Relaxed structures: AsS

In AsS, one S atom in 24 was replaced by Br or Sb. All runs used one cell of 48 atoms, in which the atoms and the lattice relaxed.

AsS (C2/m), relaxed in optPBE-vdW (VASP) (doubtful: it relaxed to a cell whose proportions differ from the given one's by over 8%):
{"group": "C2/m", "cell": {"a": 13.095, "b": 3.408, "c": 4.697, "beta": 99.06}, "sites": [["As", "4i", 0.0869, 0, 0.4143], ["S", "4i", 0.1494, 0.5, 0.733]]}

Br substituting for S in AsS (C2/m), 1 in 24, relaxed in rVV10 (our DFT code):
48
Lattice="0 10.52 0 -5.4355 5.26 -8.4346 -7.5542 -5.26 8.8994" pbc="T T T"
As -4.409 8.76 -6.705
As -4.409 12.28 -6.705
As -4.536 5.26 -6.612
As -6.905 5.26 -5.78
As -6.798 8.782 -5.803
As -6.798 12.258 -5.803
S -3.676 10.52 -5.34
S -3.957 3.483 -5.181
S -3.957 7.037 -5.181
S -8.047 10.52 -3.012
S -8.191 3.518 -2.919
S -8.191 7.002 -2.919
As -5.05 5.26 -2.488
As -5.096 1.749 -2.405
As -5.096 8.771 -2.405
As -7.497 1.751 -1.545
As -7.427 5.26 -1.549
As -7.497 8.769 -1.545
S -4.458 3.529 -1.02
S -4.458 6.991 -1.02
S -4.567 10.52 -0.912
S -10.874 1.736 -0.729
S -10.874 8.784 -0.729
S -11.017 5.26 -0.575
S -1.948 1.778 1.179
S -1.948 8.742 1.179
S -2.2 5.26 1.299
S -8.487 3.474 1.412
S -8.487 7.046 1.412
Br -8.849 0 1.537
As -5.273 1.726 1.727
As -5.273 8.794 1.727
As -5.592 5.26 1.952
As -7.981 5.26 2.811
As -7.524 1.965 2.853
As -7.524 8.555 2.853
S -4.712 0 3.175
S -5.263 3.429 3.398
S -5.263 7.091 3.398
S -9.038 0 5.728
S -9.182 3.509 5.804
S -9.182 7.011 5.804
As -6.165 5.26 6.312
As -6.183 -1.731 6.389
As -6.183 1.731 6.389
As -8.582 -1.743 7.234
As -8.582 1.743 7.234
As -8.544 5.26 7.229

Br substituting for S in AsS (C2/m), 1 in 24, relaxed in optPBE-vdW (VASP):
48
Lattice="0 10.4224 0 -5.3901 5.2112 -8.8396 -7.7439 -5.2112 9.4896" pbc="T T T"
As -4.451 8.675 -7.012
As -4.451 12.17 -7.012
As -4.547 5.211 -6.934
As -6.796 8.697 -6.058
As -6.796 12.148 -6.058
As -6.881 5.211 -6.028
S -3.704 10.422 -5.641
S -3.919 3.453 -5.51
S -3.919 6.969 -5.51
S -8.1 10.422 -2.988
S -8.172 3.478 -2.938
S -8.172 6.944 -2.938
As -5.112 5.211 -2.502
As -5.137 1.729 -2.438
As -5.137 8.694 -2.438
As -7.5 1.733 -1.532
As -7.452 5.211 -1.539
As -7.5 8.689 -1.532
S -4.472 3.491 -1.049
S -4.472 6.932 -1.049
S -4.539 10.422 -0.964
S -11.006 1.728 -0.682
S -11.006 8.694 -0.682
S -11.091 5.211 -0.573
S -2.033 1.754 1.342
S -2.033 8.668 1.342
S -2.232 5.211 1.432
S -8.576 3.45 1.643
S -8.576 6.972 1.643
Br -8.984 0 1.719
As -5.423 1.708 1.942
As -5.423 8.715 1.942
As -5.743 5.211 2.189
As -7.656 1.921 3.079
As -8.093 5.211 3.076
As -7.656 8.502 3.079
S -4.816 0 3.383
S -5.372 3.375 3.61
S -5.372 7.047 3.61
S -9.24 0 6.216
S -9.314 3.475 6.261
S -9.314 6.947 6.261
As -6.31 5.211 6.743
As -6.336 -1.714 6.804
As -6.336 1.714 6.804
As -8.698 -1.729 7.699
As -8.698 1.729 7.699
As -8.654 5.211 7.686

Br substituting for S in AsS (C2/m), 1 in 24, relaxed in r2SCAN+D3(BJ) (our DFT code):
48
Lattice="0 10.1899 0 -5.1956 5.095 -8.5703 -7.6993 -5.095 9.3509" pbc="T T T"
As -4.348 8.486 -6.804
As -4.348 11.893 -6.804
As -4.422 5.095 -6.742
As -6.692 5.095 -5.806
As -6.626 8.501 -5.822
As -6.626 11.878 -5.822
S -3.565 10.19 -5.483
S -3.752 3.38 -5.368
S -3.752 6.81 -5.368
S -7.95 10.19 -2.799
S -8.008 3.402 -2.742
S -8.008 6.788 -2.742
As -4.995 5.095 -2.391
As -5.007 1.69 -2.339
As -5.007 8.5 -2.339
As -7.301 1.692 -1.393
As -7.262 5.095 -1.389
As -7.301 8.498 -1.393
S -4.311 3.411 -0.994
S -4.311 6.779 -0.994
S -4.363 10.19 -0.922
S -10.748 1.691 -0.568
S -10.748 8.499 -0.568
S -10.817 5.095 -0.46
S -2.072 1.716 1.344
S -2.072 8.474 1.344
S -2.251 5.095 1.434
S -8.479 3.366 1.723
S -8.479 6.824 1.723
Br -8.866 0 1.785
As -5.404 1.661 1.97
As -5.404 8.529 1.97
As -5.669 5.095 2.199
As -7.568 1.867 3.123
As -7.958 5.095 3.108
As -7.568 8.323 3.123
S -4.734 0 3.358
S -5.271 3.311 3.585
S -5.271 6.879 3.585
S -9.18 0 6.179
S -9.232 3.396 6.217
S -9.232 6.793 6.217
As -6.256 5.095 6.626
As -6.276 -1.671 6.686
As -6.276 1.671 6.686
As -8.576 -1.69 7.605
As -8.576 1.69 7.605
As -8.537 5.095 7.591

Br substituting for S in AsS (C2/m), 1 in 24, relaxed in HSE06+D3(BJ) (our DFT code):
48
Lattice="0 10.1492 0 -5.0867 5.0746 -8.142 -7.4873 -5.0746 8.8598" pbc="T T T"
As -4.252 8.452 -6.515
As -4.252 11.846 -6.515
As -4.33 5.075 -6.441
As -6.568 5.075 -5.488
As -6.492 8.467 -5.492
As -6.492 11.831 -5.492
S -3.448 10.149 -5.221
S -3.689 3.361 -5.07
S -3.689 6.788 -5.07
S -7.756 10.149 -2.71
S -7.857 3.392 -2.613
S -7.857 6.757 -2.613
As -4.872 1.681 -2.271
As -4.856 5.075 -2.337
As -4.872 8.468 -2.271
As -7.136 1.678 -1.296
As -7.082 5.075 -1.286
As -7.136 8.471 -1.296
S -4.164 3.402 -0.952
S -4.164 6.747 -0.952
S -4.24 10.149 -0.857
S -10.441 1.674 -0.554
S -10.441 8.475 -0.554
S -10.544 5.075 -0.405
S -2.034 1.715 1.243
S -2.034 8.434 1.243
S -2.265 5.075 1.376
S -8.301 3.345 1.597
S -8.301 6.804 1.597
Br -8.641 0 1.747
As -5.246 1.654 1.805
As -5.246 8.496 1.805
As -5.526 5.075 2.012
As -7.361 1.88 3.008
As -7.779 5.075 2.962
As -7.361 8.269 3.008
S -4.591 0 3.193
S -5.114 3.315 3.404
S -5.114 6.835 3.404
S -8.918 0 5.801
S -9.021 3.384 5.874
S -9.021 6.766 5.874
As -6.074 5.075 6.222
As -6.082 -1.662 6.307
As -6.082 1.662 6.307
As -8.358 -1.678 7.24
As -8.358 1.678 7.24
As -8.318 5.075 7.231

Sb substituting for S in AsS (C2/m), 1 in 24, relaxed in rVV10 (our DFT code):
48
Lattice="0 10.4114 0 -5.7583 5.2057 -8.6424 -7.2625 -5.2057 8.634" pbc="T T T"
As -4.632 8.667 -6.835
As -4.632 12.155 -6.835
As -4.759 5.206 -6.748
As -7.095 8.692 -6.132
As -7.095 12.131 -6.132
As -7.254 5.206 -6.015
S -4.12 10.411 -5.359
S -4.107 3.463 -5.331
S -4.107 6.948 -5.331
S -8.04 3.474 -3.387
S -8.04 6.938 -3.387
S -8.251 10.411 -3.173
As -5.123 5.206 -2.518
As -5.184 1.705 -2.436
As -5.184 8.706 -2.436
As -7.604 5.206 -1.912
As -7.668 1.721 -1.733
As -7.668 8.69 -1.733
S -11.03 5.206 -1.182
S -11.113 1.761 -1.123
S -11.113 8.651 -1.123
S -4.568 3.467 -1.037
S -4.568 6.944 -1.037
S -4.435 10.411 -1.016
Sb -8.705 0 0.735
S -1.858 5.206 1.008
S -1.934 1.733 1.095
S -8.439 3.541 1.112
S -8.439 6.87 1.112
S -1.934 8.679 1.095
As -5.421 1.748 1.784
As -5.326 5.206 1.793
As -5.421 8.664 1.784
As -7.862 1.802 2.525
As -7.862 8.609 2.525
As -7.784 5.206 2.562
S -4.874 0 3.232
S -4.701 3.478 3.229
S -4.701 6.934 3.229
S -8.968 0 5.388
S -8.942 3.479 5.401
S -8.942 6.932 5.401
As -5.954 -1.731 6.038
As -5.954 1.731 6.038
As -5.939 5.206 6.081
As -8.381 -1.733 6.849
As -8.381 1.733 6.849
As -8.383 5.206 6.879

Sb substituting for S in AsS (C2/m), 1 in 24, relaxed in optPBE-vdW (VASP):
48
Lattice="0 10.3061 0 -5.5857 5.153 -8.9568 -7.5213 -5.153 9.2655" pbc="T T T"
As -4.569 5.153 -7.055
As -4.596 8.588 -7.066
As -4.596 12.024 -7.066
As -7.024 5.153 -6.258
As -7.01 8.599 -6.281
As -7.01 12.013 -6.281
S -4.027 3.429 -5.58
S -4.027 6.877 -5.58
S -4.049 10.306 -5.585
S -8.024 3.431 -3.227
S -8.024 6.876 -3.227
S -8.214 10.306 -3.03
As -5.105 5.153 -2.494
As -5.158 1.696 -2.418
As -5.158 8.61 -2.418
As -7.529 5.153 -1.754
As -7.588 1.729 -1.611
As -7.588 8.577 -1.611
S -11.052 5.153 -1.052
S -11.122 1.746 -0.983
S -4.505 3.435 -1.022
S -4.505 6.871 -1.022
S -11.122 8.56 -0.983
S -4.403 10.306 -1.004
Sb -8.766 0 1.005
S -2.021 1.714 1.23
S -1.969 5.153 1.182
S -2.021 8.592 1.23
S -8.581 3.508 1.449
S -8.581 6.798 1.449
As -5.613 1.729 2.026
As -5.522 5.153 2.048
As -5.613 8.577 2.026
As -8.018 1.767 2.855
As -7.923 5.153 2.914
As -8.018 8.539 2.855
S -4.962 0 3.438
S -4.822 3.44 3.454
S -4.822 6.866 3.454
S -9.157 0 5.917
S -9.144 3.442 5.947
S -9.144 6.864 5.947
As -6.121 -1.716 6.464
As -6.121 1.716 6.464
As -6.119 5.153 6.531
As -8.493 -1.71 7.362
As -8.493 1.71 7.362
As -8.515 5.153 7.405

Sb substituting for S in AsS (C2/m), 1 in 24, relaxed in r2SCAN+D3(BJ) (our DFT code):
48
Lattice="0 10.0813 0 -5.369 5.0407 -8.651 -7.5338 -5.0407 9.1505" pbc="T T T"
As -4.375 5.041 -6.851
As -4.437 8.402 -6.846
As -4.437 11.76 -6.846
As -6.755 5.041 -5.997
As -6.776 8.412 -6.008
As -6.776 11.751 -6.008
S -3.838 3.352 -5.408
S -3.838 6.73 -5.408
S -3.843 10.081 -5.416
S -7.915 3.354 -2.994
S -7.915 6.728 -2.994
S -8.082 10.081 -2.799
As -5.02 5.041 -2.376
As -5.074 1.658 -2.293
As -5.074 8.423 -2.293
As -7.369 5.041 -1.57
As -7.428 1.699 -1.43
As -7.428 8.383 -1.43
S -4.375 3.362 -0.956
S -4.375 6.72 -0.956
S -10.831 5.041 -0.901
S -4.297 10.081 -0.928
S -10.896 1.713 -0.832
S -10.896 8.369 -0.832
Sb -8.657 0 1.142
S -2.011 5.041 1.205
S -2.043 1.676 1.251
S -2.043 8.405 1.251
S -8.505 3.434 1.586
S -8.505 6.647 1.586
As -5.565 1.697 2.053
As -5.489 5.041 2.079
As -5.565 8.385 2.053
As -7.893 1.729 2.934
As -7.893 8.352 2.934
As -7.812 5.041 3
S -4.884 0 3.41
S -4.74 3.365 3.426
S -4.74 6.717 3.426
S -9.166 0 5.939
S -9.145 3.368 5.963
S -9.145 6.714 5.963
As -6.159 -1.677 6.364
As -6.159 1.677 6.364
As -6.141 5.041 6.43
As -8.45 -1.672 7.322
As -8.45 1.672 7.322
As -8.458 5.041 7.358

Sb substituting for S in AsS (C2/m), 1 in 24, relaxed in HSE06+D3(BJ) (our DFT code):
48
Lattice="0 10.0312 0 -5.22 5.0156 -8.2486 -7.3414 -5.0156 8.7454" pbc="T T T"
As -4.258 5.016 -6.576
As -4.309 8.363 -6.578
As -4.309 11.7 -6.578
As -6.599 5.016 -5.657
As -6.607 8.372 -5.684
As -6.607 11.69 -5.684
S -3.71 10.031 -5.157
S -3.712 3.332 -5.147
S -3.712 6.7 -5.147
S -7.731 3.339 -2.87
S -7.731 6.692 -2.87
S -7.883 10.031 -2.693
As -4.874 5.016 -2.306
As -4.916 1.65 -2.233
As -4.916 8.381 -2.233
As -7.185 5.016 -1.45
As -7.231 1.689 -1.328
As -7.231 8.342 -1.328
S -4.218 3.344 -0.904
S -4.218 6.687 -0.904
S -4.154 10.031 -0.872
S -10.554 1.709 -0.762
S -10.498 5.016 -0.833
S -10.554 8.323 -0.762
Sb -8.471 0 1.114
S -2.005 5.016 1.14
S -2.031 1.666 1.194
S -2.031 8.365 1.194
S -8.32 3.409 1.513
S -8.32 6.622 1.513
As -5.435 1.685 1.931
As -5.344 5.016 1.94
As -5.435 8.346 1.931
As -7.711 1.731 2.883
As -7.623 5.016 2.909
As -7.711 8.301 2.883
S -4.738 0 3.275
S -4.595 3.349 3.278
S -4.595 6.682 3.278
S -8.943 0 5.681
S -8.928 3.355 5.713
S -8.928 6.676 5.713
As -5.977 -1.669 6.039
As -5.977 1.669 6.039
As -5.957 5.016 6.116
As -8.224 -1.665 7.053
As -8.224 1.665 7.053
As -8.235 5.016 7.1
